Relaxed structures: Pb2RuSnO6

In Pb2RuSnO6, every Pb atom was replaced by Ca or Sr. Each began in the structure of Pb2RuSnO6, and the atoms and the lattice relaxed within its symmetry.

Ca2RuSnO6 (P4/mmm), held on the lattice of Pb2RuSnO6, spin-polarized, relaxed in PBE (VASP):
{"group": "P4/mmm", "cell": {"a": 4.025, "c": 8.254}, "sites": [["Ca", "2g", 0, 0, 0.263], ["O", "2e", 0, 0.5, 0.5], ["O", "2f", 0, 0.5, 0], ["O", "2h", 0.5, 0.5, 0.2556], ["Ru", "1d", 0.5, 0.5, 0.5], ["Sn", "1c", 0.5, 0.5, 0]]}
